Relaxed structures: HgGaAlS3Se

In HgGaAlS3Se, one Hg atom in 5 was replaced by In, Sb or Tl. All runs used one cell of 35 atoms, in which the atoms and the lattice relaxed.

HgGaAlS3Se (P1), relaxed in HSE06:
35
Lattice="2.6392 8.458 -5.2012 8.4443 -2.9201 -5.1888 -8.5401 2.7632 -5.1993" pbc="T T T"
Al 2.582 5.465 -13.02
Se -1.707 7.098 -11.887
Se 3.926 7.1 -11.885
S 1.378 4.032 -11.757
Ga 2.65 2.717 -10.372
Hg -0.205 5.534 -10.393
Hg 5.428 5.536 -10.391
Hg 11.061 5.539 -10.389
Ga -3.069 8.405 -10.379
S 1.342 1.449 -8.985
S -1.635 3.947 -8.98
S 3.998 3.949 -8.978
S 9.631 3.951 -8.976
S -4.377 7.137 -8.992
S 1.256 7.139 -8.991
S -1.721 9.637 -8.985
Al -0.144 2.697 -7.824
Al 5.489 2.699 -7.822
Al -0.23 8.387 -7.829
Se 6.919 -1.356 -6.682
Se -4.432 4.33 -6.691
Se 1.2 4.332 -6.689
S -1.348 1.264 -6.561
S 4.285 1.266 -6.559
S -1.434 6.954 -6.566
S 4.199 6.957 -6.565
Ga -0.075 -0.051 -5.176
Ga 5.557 -0.049 -5.174
Hg -2.93 2.766 -5.197
Hg 2.702 2.769 -5.195
Ga -0.162 5.639 -5.181
S 4.249 -1.316 -3.788
S 1.273 1.181 -3.782
S -1.469 4.372 -3.795
Al 2.764 -0.068 -2.626

In substituting for Hg in HgGaAlS3Se (P1), 1 in 5, relaxed in r2SCAN:
35
Lattice="2.7111 8.5785 -5.1286 8.5124 -2.9135 -5.1201 -8.597 2.7572 -5.1113" pbc="T T T"
In 2.633 8.416 -15.265
Al 2.65 5.532 -12.818
Se -1.695 7.187 -11.729
Se 3.986 7.213 -11.75
S 1.425 4.089 -11.606
Ga 2.734 2.801 -10.242
Hg -0.162 5.62 -10.233
Hg 5.522 5.652 -10.229
Ga -3.039 8.474 -10.203
S 1.397 1.524 -8.853
S 9.723 4.014 -8.862
S -4.369 7.204 -8.851
S 1.341 7.25 -8.858
S -1.623 3.999 -8.845
S 4.063 4.024 -8.841
S -1.693 9.727 -8.834
Al -0.132 2.755 -7.691
Al 5.564 2.757 -7.714
Al -0.187 8.464 -7.723
Se 6.967 -1.375 -6.574
Se -4.44 4.367 -6.602
Se 1.23 4.398 -6.609
S -1.341 1.278 -6.493
S 4.348 1.291 -6.495
S -1.411 7.023 -6.496
S 4.295 7.105 -6.46
Ga -0.075 -0.044 -5.115
Ga 5.608 0 -5.089
Hg -2.943 2.779 -5.075
Hg 2.746 2.801 -5.127
Ga -0.169 5.682 -5.124
S 4.306 -1.288 -3.72
S 1.278 1.195 -3.729
S -1.437 4.411 -3.713
Al 2.805 -0.029 -2.603

In substituting for Hg in HgGaAlS3Se (P1), 1 in 5, relaxed in PBEsol:
35
Lattice="2.673 8.4675 -5.1032 8.4099 -2.8803 -5.0933 -8.4955 2.7263 -5.0881" pbc="T T T"
In 2.589 8.311 -15.204
Al 2.614 5.461 -12.752
Se -1.633 7.12 -11.695
Se 3.978 7.144 -11.712
S 1.359 4.012 -11.567
Ga 2.699 2.763 -10.194
Hg -0.161 5.545 -10.177
Hg 5.452 5.576 -10.174
Ga -3.007 8.361 -10.157
S 1.403 1.466 -8.783
S -1.631 3.991 -8.78
S 3.99 4.012 -8.776
S 9.575 3.995 -8.792
S -4.301 7.069 -8.786
S 1.339 7.116 -8.791
S -1.706 9.645 -8.772
Al -0.132 2.723 -7.65
Al 5.495 2.72 -7.673
Al -0.195 8.359 -7.686
Se 6.92 -1.321 -6.577
Se -4.34 4.339 -6.595
Se 1.257 4.369 -6.6
S -1.369 1.24 -6.479
S 4.247 1.253 -6.48
S -1.445 6.915 -6.481
S 4.201 6.981 -6.455
Ga -0.075 -0.046 -5.091
Ga 5.536 0 -5.067
Hg -2.909 2.74 -5.052
Hg 2.708 2.765 -5.092
Ga -0.172 5.605 -5.101
S 4.276 -1.318 -3.682
S 1.238 1.218 -3.687
S -1.403 4.31 -3.674
Al 2.775 -0.03 -2.589

In substituting for Hg in HgGaAlS3Se (P1), 1 in 5, relaxed in HSE06:
35
Lattice="2.7298 8.5984 -5.1354 8.5217 -2.9075 -5.1316 -8.6153 2.7421 -5.1323" pbc="T T T"
In 2.646 8.429 -15.283
Al 2.648 5.536 -12.854
Se -1.691 7.167 -11.755
Se 3.993 7.203 -11.771
S 1.435 4.099 -11.623
Ga 2.747 2.808 -10.258
Hg -0.152 5.621 -10.259
Hg 5.549 5.677 -10.245
Ga -3.038 8.474 -10.239
S 1.404 1.54 -8.873
S -1.609 3.993 -8.887
S 4.094 4.046 -8.876
S 9.737 4.02 -8.875
S -4.39 7.208 -8.892
S 1.332 7.263 -8.893
S -1.677 9.73 -8.875
Al -0.125 2.758 -7.715
Al 5.573 2.773 -7.732
Al -0.178 8.482 -7.74
Se 6.966 -1.381 -6.592
Se -4.455 4.341 -6.615
Se 1.228 4.391 -6.612
S -1.337 1.29 -6.505
S 4.357 1.326 -6.494
S -1.401 7.053 -6.496
S 4.319 7.127 -6.472
Ga -0.078 -0.053 -5.132
Ga 5.622 0.011 -5.108
Hg -2.953 2.766 -5.096
Hg 2.749 2.814 -5.126
Ga -0.167 5.687 -5.126
S 1.29 1.189 -3.754
S 4.3 -1.278 -3.748
S -1.468 4.41 -3.744
Al 2.806 -0.031 -2.608

Sb substituting for Hg in HgGaAlS3Se (P1), 1 in 5, spin-polarized, relaxed in r2SCAN:
35
Lattice="2.6912 8.6102 -5.1231 8.5379 -2.9691 -5.1435 -8.6126 2.7913 -5.1072" pbc="T T T"
Al 2.623 5.545 -12.852
Se -1.651 7.139 -11.732
Se 3.946 7.212 -11.717
S 1.431 4.088 -11.61
Ga 2.748 2.839 -10.235
Hg -0.127 5.6 -10.19
Hg 5.564 5.695 -10.239
Ga -3.009 8.442 -10.245
Sb -5.561 11.083 -9.951
S 9.641 3.931 -8.871
S -1.655 4.024 -8.861
S 4.116 4.06 -8.871
S -4.423 7.268 -8.876
S -1.751 9.768 -8.871
S 1.276 7.319 -8.844
S 1.5 1.663 -8.75
Al 5.557 2.737 -7.734
Al -0.143 2.803 -7.713
Al -0.218 8.579 -7.677
Se 6.959 -1.389 -6.572
Se -4.506 4.375 -6.573
Se 1.174 4.455 -6.585
S 4.355 6.934 -6.626
S -1.334 1.295 -6.509
S 4.313 1.326 -6.489
S -1.478 7.094 -6.505
Ga 5.626 -0.019 -5.174
Hg 2.705 2.829 -5.154
Ga -0.094 -0.044 -5.11
Hg -2.975 2.757 -5.123
Ga -0.271 5.711 -5.138
S 4.326 -1.274 -3.753
S 1.266 1.2 -3.737
S -1.523 4.416 -3.747
Al 2.799 -0.045 -2.65

Sb substituting for Hg in HgGaAlS3Se (P1), 1 in 5, spin-polarized, relaxed in PBEsol:
35
Lattice="2.6688 8.4862 -5.0973 8.4247 -2.917 -5.1241 -8.4958 2.7375 -5.0808" pbc="T T T"
Al 2.582 5.479 -12.81
Se -1.585 7.056 -11.702
Se 3.947 7.139 -11.71
S 1.379 4.003 -11.584
Ga 2.729 2.802 -10.204
Hg -0.109 5.515 -10.155
Hg 5.501 5.621 -10.192
Ga -2.969 8.317 -10.199
Sb -5.476 10.914 -9.847
S 9.444 3.929 -8.793
S -1.644 4.007 -8.802
S 4.046 4.044 -8.81
S -4.345 7.115 -8.816
S 1.301 7.163 -8.789
S -1.735 9.658 -8.805
S 1.529 1.608 -8.684
Al 5.491 2.694 -7.699
Al -0.126 2.771 -7.671
Al -0.2 8.435 -7.639
Se -4.382 4.338 -6.577
Se 1.215 4.424 -6.572
S 4.263 6.836 -6.608
Se 6.937 -1.386 -6.533
S -1.35 1.253 -6.509
S 4.228 1.267 -6.482
S -1.504 6.958 -6.501
Ga -0.087 -0.047 -5.095
Ga 5.568 -0.022 -5.142
Hg -2.935 2.704 -5.098
Hg 2.685 2.778 -5.128
Ga -0.273 5.617 -5.114
S 4.296 -1.294 -3.713
S 1.225 1.23 -3.705
S -1.475 4.289 -3.704
Al 2.765 -0.033 -2.638

Sb substituting for Hg in HgGaAlS3Se (P1), 1 in 5, spin-polarized, relaxed in HSE06:
35
Lattice="2.6919 8.6212 -5.133 8.5401 -2.9729 -5.1536 -8.629 2.7877 -5.1365" pbc="T T T"
Al 2.615 5.542 -12.892
Se -1.668 7.132 -11.772
Se 3.934 7.206 -11.751
S 1.427 4.102 -11.631
Ga 2.743 2.84 -10.262
Hg 5.559 5.703 -10.271
Ga -3.02 8.445 -10.281
Hg -0.146 5.605 -10.228
Sb -5.576 11.085 -9.969
S 9.657 3.918 -8.901
S -1.651 4.009 -8.909
S 4.126 4.063 -8.908
S -4.449 7.269 -8.922
S 1.253 7.323 -8.885
S -1.749 9.768 -8.913
S 1.495 1.66 -8.78
Al 5.554 2.744 -7.755
Al -0.144 2.8 -7.744
Al -0.222 8.589 -7.703
Se 6.953 -1.401 -6.591
Se -4.524 4.363 -6.595
Se 1.166 4.445 -6.601
S 4.354 6.961 -6.614
S -1.337 1.31 -6.522
S 4.316 1.349 -6.491
S -1.477 7.117 -6.514
Ga 5.625 -0.023 -5.191
Hg 2.697 2.835 -5.162
Ga -0.276 5.712 -5.156
Ga -0.102 -0.05 -5.132
Hg -2.988 2.761 -5.145
S 4.304 -1.274 -3.776
S 1.27 1.193 -3.761
S -1.546 4.423 -3.771
Al 2.794 -0.043 -2.653

Tl substituting for Hg in HgGaAlS3Se (P1), 1 in 5, spin-polarized, relaxed in r2SCAN:
35
Lattice="2.673 8.5585 -5.158 8.5311 -2.9484 -5.1461 -8.6172 2.7946 -5.142" pbc="T T T"
Tl 2.588 8.402 -15.436
Al 2.596 5.494 -12.878
Se -1.692 7.149 -11.765
Se 3.938 7.171 -11.788
S 1.417 4.034 -11.626
Hg -0.163 5.582 -10.286
Hg 5.519 5.638 -10.314
Ga -3.083 8.461 -10.305
Ga 2.729 2.773 -10.242
S -1.626 3.987 -8.894
S 4.084 4.033 -8.899
S -4.422 7.232 -8.904
S 1.27 7.262 -8.901
S -1.774 9.734 -8.922
S 1.477 1.563 -8.774
S 9.631 3.921 -8.786
Al 5.549 2.742 -7.754
Al -0.254 8.508 -7.779
Al -0.114 2.772 -7.723
Se 6.915 -1.272 -6.735
Se -4.487 4.366 -6.621
Se 1.202 4.434 -6.602
S 4.323 6.922 -6.64
S -1.324 1.294 -6.508
S 4.317 1.323 -6.499
S -1.428 7.052 -6.509
Ga 5.613 -0.001 -5.159
Hg -2.978 2.763 -5.161
Ga -0.073 -0.048 -5.127
Hg 2.702 2.818 -5.138
Ga -0.199 5.699 -5.108
S 4.352 -1.309 -3.78
S -1.524 4.413 -3.772
S 1.304 1.161 -3.742
Al 2.831 -0.096 -2.63

Tl substituting for Hg in HgGaAlS3Se (P1), 1 in 5, spin-polarized, relaxed in PBEsol:
35
Lattice="2.6366 8.4486 -5.1351 8.419 -2.9112 -5.1223 -8.5061 2.7594 -5.1214" pbc="T T T"
Tl 2.549 8.293 -15.362
Al 2.558 5.426 -12.819
Se 3.928 7.104 -11.762
Se -1.627 7.085 -11.741
S 1.352 3.96 -11.594
Hg 5.447 5.564 -10.257
Ga -3.046 8.348 -10.264
Ga 2.694 2.736 -10.206
Hg -0.161 5.511 -10.233
S -1.779 9.648 -8.864
S -1.632 3.978 -8.835
S 4.002 4.021 -8.837
S -4.345 7.097 -8.844
S 1.275 7.129 -8.841
S 1.478 1.503 -8.722
S 9.477 3.91 -8.731
Al -0.114 2.738 -7.688
Al 5.476 2.707 -7.718
Al -0.255 8.399 -7.745
Se 6.868 -1.233 -6.726
Se -4.38 4.338 -6.619
Se 1.23 4.401 -6.597
S 4.221 6.815 -6.624
S -1.352 1.254 -6.501
S 4.214 1.279 -6.493
S -1.459 6.936 -6.504
Ga -0.073 -0.049 -5.11
Ga 5.539 -0.001 -5.139
Hg -2.937 2.727 -5.127
Hg 2.67 2.779 -5.109
Ga -0.201 5.623 -5.096
S 4.317 -1.332 -3.743
S 1.261 1.185 -3.705
S -1.478 4.313 -3.731
Al 2.795 -0.091 -2.616

Tl substituting for Hg in HgGaAlS3Se (P1), 1 in 5, spin-polarized, relaxed in HSE06:
35
Lattice="2.6732 8.5654 -5.1701 8.5403 -2.9562 -5.1628 -8.6353 2.7937 -5.1683" pbc="T T T"
Al 2.591 5.492 -12.926
Se -1.705 7.135 -11.806
Se 3.933 7.158 -11.821
S 1.419 4.046 -11.653
Tl -0.1 -0.16 -10.321
Ga 2.728 2.769 -10.276
Hg -0.172 5.583 -10.325
Hg 5.52 5.64 -10.347
Ga -3.093 8.461 -10.346
S -4.451 7.235 -8.951
S -1.769 9.729 -8.965
S -1.622 3.977 -8.944
S 4.098 4.026 -8.938
S 1.251 7.264 -8.943
S 1.459 1.558 -8.818
S 9.65 3.911 -8.821
Al 5.552 2.74 -7.779
Al -0.121 2.768 -7.755
Al -0.258 8.511 -7.806
Se 6.915 -1.288 -6.754
Se -4.505 4.353 -6.639
Se 1.192 4.419 -6.617
S 4.328 6.942 -6.641
S -1.327 1.306 -6.52
S 4.322 1.337 -6.508
S -1.428 7.072 -6.514
Ga 5.615 -0.005 -5.177
Hg -2.989 2.765 -5.182
Hg 2.702 2.821 -5.154
Ga -0.076 -0.054 -5.149
Ga -0.204 5.698 -5.122
S 4.337 -1.31 -3.804
S 1.315 1.154 -3.769
S -1.547 4.415 -3.794
Al 2.831 -0.096 -2.638
